Relaxed structures: Ca2IrGaN

In Ca2IrGaN, every Ir atom was replaced by Ru, Rh or Pt. Each began in the structure of Ca2IrGaN, and the atoms and the lattice relaxed within its symmetry.

Ca2IrGaN (P4/mmm), relaxed in PBEsol (our DFT code):
{"group": "P4/mmm", "cell": {"a": 4.954, "c": 3.772}, "sites": [["Ca", "2e", 0, 0.5, 0.5], ["Ga", "1c", 0.5, 0.5, 0], ["Ir", "1a", 0, 0, 0], ["N", "1b", 0, 0, 0.5]]}

Ca2IrGaN (P4/mmm), relaxed in vdW-DF3-opt1 (Quantum ESPRESSO):
{"group": "P4/mmm", "cell": {"a": 4.938, "c": 3.799}, "sites": [["Ca", "2e", 0, 0.5, 0.5], ["Ga", "1c", 0.5, 0.5, 0], ["Ir", "1a", 0, 0, 0], ["N", "1b", 0, 0, 0.5]]}

Ca2IrGaN (P4/mmm), relaxed in r2SCAN+SOC (our DFT code):
{"group": "P4/mmm", "cell": {"a": 5.026, "c": 3.772}, "sites": [["Ca", "2e", 0, 0.5, 0.5], ["Ga", "1c", 0.5, 0.5, 0], ["Ir", "1a", 0, 0, 0], ["N", "1b", 0, 0, 0.5]]}

Ca2IrGaN (P4/mmm), relaxed in HSE12+SOC (our DFT code):
{"group": "P4/mmm", "cell": {"a": 5.024, "c": 3.767}, "sites": [["Ca", "2e", 0, 0.5, 0.5], ["Ga", "1c", 0.5, 0.5, 0], ["Ir", "1a", 0, 0, 0], ["N", "1b", 0, 0, 0.5]]}

Ca2IrGaN (P4/mmm), relaxed in vdW-DF-cx (SIESTA):
{"group": "P4/mmm", "cell": {"a": 4.959, "c": 3.807}, "sites": [["Ca", "2e", 0, 0.5, 0.5], ["Ga", "1c", 0.5, 0.5, 0], ["Ir", "1a", 0, 0, 0], ["N", "1b", 0, 0, 0.5]]}

Ca2RuGaN (P4/mmm), unstable to distortion according to a learned potential, relaxed in PBEsol (our DFT code):
{"group": "P4/mmm", "cell": {"a": 4.895, "c": 3.784}, "sites": [["Ca", "2e", 0, 0.5, 0.5], ["Ga", "1c", 0.5, 0.5, 0], ["N", "1b", 0, 0, 0.5], ["Ru", "1a", 0, 0, 0]]}

Ca2RuGaN (P4/mmm), unstable to distortion according to a learned potential, relaxed in vdW-DF3-opt1 (Quantum ESPRESSO):
{"group": "P4/mmm", "cell": {"a": 4.893, "c": 3.797}, "sites": [["Ca", "2e", 0, 0.5, 0.5], ["Ga", "1c", 0.5, 0.5, 0], ["N", "1b", 0, 0, 0.5], ["Ru", "1a", 0, 0, 0]]}

Ca2RuGaN (P4/mmm), unstable to distortion according to a learned potential, relaxed in r2SCAN+SOC (our DFT code):
{"group": "P4/mmm", "cell": {"a": 4.955, "c": 3.798}, "sites": [["Ca", "2e", 0, 0.5, 0.5], ["Ga", "1c", 0.5, 0.5, 0], ["N", "1b", 0, 0, 0.5], ["Ru", "1a", 0, 0, 0]]}

Ca2RuGaN (P4/mmm), unstable to distortion according to a learned potential, relaxed in HSE06 (our DFT code):
{"group": "P4/mmm", "cell": {"a": 4.967, "c": 3.777}, "sites": [["Ca", "2e", 0, 0.5, 0.5], ["Ga", "1c", 0.5, 0.5, 0], ["N", "1b", 0, 0, 0.5], ["Ru", "1a", 0, 0, 0]]}

Ca2RhGaN (P4/mmm), unstable to distortion according to a learned potential, relaxed in PBEsol (our DFT code):
{"group": "P4/mmm", "cell": {"a": 4.918, "c": 3.797}, "sites": [["Ca", "2e", 0, 0.5, 0.5], ["Ga", "1c", 0.5, 0.5, 0], ["N", "1b", 0, 0, 0.5], ["Rh", "1a", 0, 0, 0]]}

Ca2RhGaN (P4/mmm), unstable to distortion according to a learned potential, relaxed in vdW-DF3-opt1 (Quantum ESPRESSO):
{"group": "P4/mmm", "cell": {"a": 4.903, "c": 3.825}, "sites": [["Ca", "2e", 0, 0.5, 0.5], ["Ga", "1c", 0.5, 0.5, 0], ["N", "1b", 0, 0, 0.5], ["Rh", "1a", 0, 0, 0]]}

Ca2RhGaN (P4/mmm), unstable to distortion according to a learned potential, relaxed in r2SCAN+SOC (our DFT code):
{"group": "P4/mmm", "cell": {"a": 4.97, "c": 3.817}, "sites": [["Ca", "2e", 0, 0.5, 0.5], ["Ga", "1c", 0.5, 0.5, 0], ["N", "1b", 0, 0, 0.5], ["Rh", "1a", 0, 0, 0]]}

Ca2RhGaN (P4/mmm), unstable to distortion according to a learned potential, relaxed in HSE06 (our DFT code):
{"group": "P4/mmm", "cell": {"a": 4.989, "c": 3.799}, "sites": [["Ca", "2e", 0, 0.5, 0.5], ["Ga", "1c", 0.5, 0.5, 0], ["N", "1b", 0, 0, 0.5], ["Rh", "1a", 0, 0, 0]]}

Ca2PtGaN (P4/mmm), relaxed in PBEsol (our DFT code):
{"group": "P4/mmm", "cell": {"a": 4.924, "c": 3.868}, "sites": [["Ca", "2e", 0, 0.5, 0.5], ["Ga", "1c", 0.5, 0.5, 0], ["N", "1b", 0, 0, 0.5], ["Pt", "1a", 0, 0, 0]]}

Ca2PtGaN (P4/mmm), relaxed in LDA (VASP):
{"group": "P4/mmm", "cell": {"a": 4.824, "c": 3.871}, "sites": [["Ca", "2e", 0, 0.5, 0.5], ["Ga", "1c", 0.5, 0.5, 0], ["N", "1b", 0, 0, 0.5], ["Pt", "1a", 0, 0, 0]]}

Ca2PtGaN (P4/mmm), relaxed in vdW-DF3-opt1 (Quantum ESPRESSO):
{"group": "P4/mmm", "cell": {"a": 4.884, "c": 3.919}, "sites": [["Ca", "2e", 0, 0.5, 0.5], ["Ga", "1c", 0.5, 0.5, 0], ["N", "1b", 0, 0, 0.5], ["Pt", "1a", 0, 0, 0]]}

Ca2PtGaN (P4/mmm), relaxed in r2SCAN+SOC (our DFT code):
{"group": "P4/mmm", "cell": {"a": 4.965, "c": 3.895}, "sites": [["Ca", "2e", 0, 0.5, 0.5], ["Ga", "1c", 0.5, 0.5, 0], ["N", "1b", 0, 0, 0.5], ["Pt", "1a", 0, 0, 0]]}

Ca2PtGaN (P4/mmm), relaxed in HSE06 (our DFT code):
{"group": "P4/mmm", "cell": {"a": 4.893, "c": 3.982}, "sites": [["Ca", "2e", 0, 0.5, 0.5], ["Ga", "1c", 0.5, 0.5, 0], ["N", "1b", 0, 0, 0.5], ["Pt", "1a", 0, 0, 0]]}

Ca2PtGaN (P4/mmm), relaxed in HSE12+SOC (our DFT code):
{"group": "P4/mmm", "cell": {"a": 4.915, "c": 3.955}, "sites": [["Ca", "2e", 0, 0.5, 0.5], ["Ga", "1c", 0.5, 0.5, 0], ["N", "1b", 0, 0, 0.5], ["Pt", "1a", 0, 0, 0]]}

Ca2PtGaN (P4/mmm), relaxed in vdW-DF-cx (SIESTA):
{"group": "P4/mmm", "cell": {"a": 4.892, "c": 3.949}, "sites": [["Ca", "2e", 0, 0.5, 0.5], ["Ga", "1c", 0.5, 0.5, 0], ["N", "1b", 0, 0, 0.5], ["Pt", "1a", 0, 0, 0]]}
